Crystal record: TiTaMoIr (F-43m)

The starting structure is a calculated one from the Open Quantum Materials Database.

How was it computed?
The geometry is from r2SCAN (our DFT code, 500 eV cutoff) under symmetry constraints. Values from PBEsol (our DFT code) follow a separate relaxation.

Computing times, on virtual CPUs of a shared AMD EPYC server
Method | k-points | One run
r2SCAN (our DFT code) | 11×11×11 | 31 s on 1 CPU
PBEsol (our DFT code) | 11×11×11 | 16 s on 1 CPU
rMS-RPBEl (VASP) | 11×11×11 | not given
TPSS (VASP) | 11×11×11 | not given
HSE06 (our DFT code) | 9×9×9 | 67 s on 4 CPUs
RPA@r2SCAN (VASP) | n/a | not given
PBEsol+DMFT (w2dynamics) | 16×16×16 | not given
One run is the wall time to compute the 4-atom cell from scratch, at fixed geometry with those k-points, plus any analysis of its bands, orbitals and charges, which differs between methods. The RPA's time for a cell covers about twenty starts of its program, on the primitive cell and several k-meshes, which count as one run. DMFT's k-points and times are for primitive cells, which can have fewer atoms, and one run covers its bands and all the iterations of its loop.

The plasma energy is the unscreened one, from the bands' slopes on the Fermi surface, which was sampled on a fine grid of its own, and not on the k-mesh. It is not the plasmon's energy, which is shifted by transitions between bands. Among metals that have been measured, Drude fits to optical data mostly come within 10% of such values for simple and noble metals. They are up to about 40% lower for transition metals and their compounds, and lower still for strongly correlated ones. Spin-orbit coupling can matter with Ir and Ta: in tests on metals with 5d elements, it lowered the plasma energy by 5% typically and 17% at most. The resistivity is only the part that phonons cause in a perfect, ordered crystal, by the Boltzmann equation with harmonic phonons and no thermal expansion. In tests, half of 74 compounds measured 1.1 to 2 times r2SCAN's value, or 1.2 to 2.1 times PBEsol's, in part from their defects. A quarter measured more, carbides often several times as much, and a few about a third less than was computed. Spin-orbit coupling is left out, and can matter with Ir or Ta: in tests with Ta, W, Re, Ir and Pt, leaving it out put the resistivity 4 to 36% low.

Where are the atoms?
{"space_group": "F-43m (No. 216)", "abc_angstrom": [6.306, 6.306, 6.306], "angles": [90, 90, 90], "sites": [["Ti", "4a", 0, 0, 0], ["Mo", "4c", 0.25, 0.25, 0.25], ["Ta", "4b", 0, 0, 0.5], ["Ir", "4d", 0.25, 0.25, 0.75]]}

What does the calculation predict?
Method | Formation energy (eV/atom) | Volume per atom (Å³) | Resistivity from phonons at 300 K (mean over directions), in μΩ cm | Drude plasma energy (mean over directions), in eV
r2SCAN | −0.649 | 15.67 | 11.1 | 3.78
PBEsol | −0.583 | 15.39 | 10.4 | 4.01

It has no band gap in r2SCAN. It has none in HSE06 either. Dynamical mean-field theory (PBEsol+DMFT in w2dynamics; U = 3.2 eV and J = 0.53 eV on Mo d; U = 3.7 eV and J = 0.57 eV on Ti d) describes the paramagnet at 600 K. Such results depend on U and J. The paramagnet is a Fermi liquid. It has a mass enhancement of 1.1 and no large unscreened d moment.

What is known of its stability?
At 0 K, r2SCAN finds no imaginary vibration in a supercell of 256 atoms. The RPA's numerical error is about 5 meV per atom in a crystal with a clear gap and 15 in one without, or at times three times that, so it doesn't resolve smaller differences. In RPA@r2SCAN (VASP), at the r2SCAN geometry, this crystal's formation energy from the elements is −0.610 eV/atom.